Computed properties of TlHgInBr6 (P312)

This crystal was built from TlHgInCl6 (P312) by replacing Cl by Br.

r2SCAN: meta-GGA DFT (VASP), gave the structure
HSE06: hybrid DFT (VASP), at the r2SCAN geometry
PBEsol: plane-wave DFT (VASP), relaxed for itself
SevenNet-l3i5: machine-learned potential, relaxed for itself

Computing times, on virtual CPUs of a shared Intel Xeon server
Method | k-points | One run
r2SCAN (VASP) | 4×4×4 | 4.2 min on 1 CPU
PBEsol (VASP) | 4×4×4 | 2.1 min on 1 CPU
LAK (VASP) | 4×4×4 | 13 min on 1 CPU
HSE06 (VASP) | 2×2×2 | 3.5 min on 2 CPUs
DD-RSH-CAM (VASP) | 2×2×2 | 3.5 min on 2 CPUs
SevenNet-l3i5 | n/a | under 1 s on 1 CPU
One run is the wall time to compute the 9-atom cell from scratch, at fixed geometry with those k-points, plus any analysis of its bands, orbitals and charges, which differs between methods. One run of DD-RSH-CAM (VASP) leaves out the run for its permittivity.

Spin-orbit coupling is left out of the properties listed below, though the crystal holds Hg and Tl. The formation energy's elemental references include the Br2 molecule.

Trigonal, P312 (No. 149), with a = 7.138 Å, c = 7.207 Å
Br 6l (0.6398, 0.0137, 0.280)
In 1f (2/3, 1/3, 1/2)
Hg 1d (1/3, 2/3, 1/2)
Tl 1a (0, 0, 0)

Tl has 6 Br at 3.31 Å; In has 6 Br at 2.70 Å; Hg has 6 Br at 2.83 Å.

Property | Method and value
Band gap (eV) | r2SCAN gives 2.37, HSE06 gives 2.92, PBEsol gives 1.92
Formation energy (eV/atom) | r2SCAN gives −0.960, PBEsol gives −0.826, SevenNet-l3i5 gives −0.808
Volume per atom (Å³) | r2SCAN gives 35.33, PBEsol gives 34.00, SevenNet-l3i5 gives 36.69
Bulk modulus (GPa) | r2SCAN gives 17, PBEsol gives 18
Harmonic-mean electron mass (m_e) | r2SCAN gives 0.608, PBEsol gives 0.510
Harmonic-mean hole mass (m_e) | r2SCAN gives 0.82, PBEsol gives 0.75
Long-wavelength refractive index | PBEsol gives 2.14

In r2SCAN the gap is indirect; the valence edge is mainly Br p; the conduction edge is mainly Hg s and Br p. SOGGA11 in the program VASP disagrees on the harmonic-mean hole mass, giving 3.61 m_e. The hybrid DD-RSH-CAM in the program VASP disagrees on the band gap, giving 3.76 eV.

At 0 K, PBEsol finds a vibration that is very soft or unstable, though PBEsol in the program GPAW finds no imaginary vibration at the zone centre.